Computed properties of ScBi3Se2Te4 (Pm)

This crystal was built from ScSb3Se2Te4 (Pm; itself made from Sb2SeTe2 by substitution) by replacing Sb by Bi.

r2SCAN+D3(BJ): meta-GGA DFT (our DFT code), gave the structure
HSE06+D3(BJ): hybrid DFT (our DFT code), relaxed for itself
rVV10: plane-wave DFT (our DFT code), relaxed for itself

Computing times, on virtual CPUs of a shared AMD EPYC server
Method | k-points | One run
r2SCAN+D3(BJ) (our DFT code) | 4×6×3 | 2 min on 1 CPU
rVV10 (our DFT code) | 4×6×3 | 79 s on 1 CPU
mBJ (VASP) | 4×6×3 | not given
mTASK (VASP) | 4×6×3 | not given
M06-SX (VASP) | 2×4×2 | not given
HSE06+D3(BJ) (our DFT code) | 2×4×2 | 2.4 min on 1 CPU
One run is the wall time to compute the 10-atom cell from scratch, at fixed geometry with those k-points, plus any analysis of its bands, orbitals and charges, which differs between methods. Semilocal runs correct the energies, forces and stresses of HSE06+D3(BJ) (our DFT code) for a coarse k-mesh, and a single run's time leaves them out.

Spin-orbit coupling is left out of the properties listed below, though the crystal holds Bi and Te. HSE06+D3(BJ) (our DFT code): In tests on layered crystals, this functional made a layer's own lattice about 1% too small, and put the layers about 3% too close. The HSE06+D3(BJ) k-mesh is coarse, which can put its gap about 0.05 eV off.

Monoclinic, Pm (No. 6), with a = 7.417 Å, b = 4.207 Å, c = 10.524 Å, β = 104.0°
Sc 1a (0.121, 0, 0.3379)
Se 1a (0.473, 0, 0.4911), 1b (0.017, 1/2, 0.4824)
Bi 1a (0.898, 0, 0.6840), 1b (0.595, 1/2, 0.3052), 1b (0.386, 1/2, 0.6744)
Te 1a (0.282, 0, 0.8535), 1a (0.741, 0, 0.1561), 1b (0.785, 1/2, 0.8503), 1b (0.203, 1/2, 0.1652)

Property | Method and value
Band gap (eV) | r2SCAN+D3(BJ) gives 0.96, HSE06+D3(BJ) gives 1.01, rVV10 gives 0.54
Formation energy (eV/atom) | r2SCAN+D3(BJ) gives −0.656, HSE06+D3(BJ) gives −0.653, rVV10 gives −0.547
Volume per atom (Å³) | r2SCAN+D3(BJ) gives 31.86, HSE06+D3(BJ) gives 29.56, rVV10 gives 32.80
Bulk modulus (GPa) | rVV10 gives 32

In r2SCAN+D3(BJ) the gap is direct; the valence edge is mainly Te p. mTASK in the program VASP disagrees on the band gap, giving 1.48 eV. The hybrid M06-SX in the program VASP disagrees on the band gap, giving 1.30 eV.

At 0 K, r2SCAN+D3(BJ) finds no imaginary vibration at the zone centre.